Computed properties of GaTaO4 (C2/m)

GaTaO4 was derived from AlNbO4 (C2/m) by replacing Al by Y, then replacing Y by Ga, then replacing Nb by Ta.

r2SCAN: meta-GGA DFT (our DFT code), gave the structure
HSE06: hybrid DFT (our DFT code), at the r2SCAN geometry
PBEsol: plane-wave DFT (our DFT code), relaxed for itself

Computing times, on virtual CPUs of a shared AMD EPYC server
Method | k-points | One run
r2SCAN (our DFT code) | 8×8×4 | 74 s on 1 CPU
PBEsol (our DFT code) | 8×8×4 | 65 s on 1 CPU
r2SCAN+D3(BJ) (our DFT code) | 8×8×4 | 49 s on 1 CPU
HSE06 (our DFT code) | 4×4×3 | 67 s on 1 CPU
HSE06+BSE (VASP) | 6×6×4 | not given
One run is the wall time to compute the 12-atom cell from scratch, at fixed geometry with those k-points, plus any analysis of its bands, orbitals and charges, which differs between methods. The time of a method with +BSE in its name includes its semilocal bands and screening, but not the run whose gap it borrows.

The crystal is monoclinic (C2/m). Its primitive cell in extended XYZ format, in Å:
12
Lattice="6.2445 -1.9013 0.0049 6.2445 1.9013 0.0049 -2.0313 0 6.2779" pbc="T T T"
O -0.062 0 2.309
O 10.52 0 3.978
O 1.694 0 0.098
O 8.763 0 6.19
O 1.915 0 4.057
O 8.543 0 2.23
O 3.929 0 1.88
O 6.529 0 4.408
Ga 1.816 0 1.966
Ga 8.641 0 4.321
Ta -0.175 0 4.575
Ta 10.632 0 1.713

Ta has 6 O at 1.81 to 2.27 Å; Ga has 6 O at 1.87 to 2.11 Å.

Band gap (eV): r2SCAN gives 4.71, HSE06 gives 5.82, PBEsol gives 4.19
Formation energy (eV/atom): r2SCAN gives −2.675, PBEsol gives −2.497
Volume per atom (Å³): r2SCAN gives 12.43, PBEsol gives 12.46
Mean static permittivity: r2SCAN gives 13.2, PBEsol gives 13.8
Bulk modulus (GPa): PBEsol gives 189
Long-wavelength refractive index: r2SCAN gives 1.99, PBEsol gives 2.07

In r2SCAN the gap is indirect; the valence edge is mainly O p; the conduction edge is mainly Ta d. Excitons were added by the Bethe-Salpeter equation (HSE06+BSE, in VASP), on PBEsol bands moved rigidly to the gap of HSE06. In tests, such excitons' binding energies lay up to 35% above those of published calculations. The ions are held still. In a polar crystal their screening weakens the real binding, at times severalfold if it is well under 1 eV. The equation's k-mesh and limited bands can put its refractive index 5% off, or 10% near the absorption edge. HSE06's gap is often 1 to 3 eV too narrow in a wide-gap crystal, and about 1 eV in a thin film, which puts the excitons too low by as much, and an index up to 15% too high. In HSE06+BSE, the lowest direct exciton's binding energy is 1.06 eV, the lowest bright exciton's energy is 5.31 eV and the mean refractive index at 589 nm is 2.07. The binding energy counts from the smallest direct gap, and that exciton is dark or weak.

A sample of this composition has been made, with a cell that fits P2/c (Wei et al., 2022).

At 0 K, r2SCAN finds no imaginary vibration at the zone centre.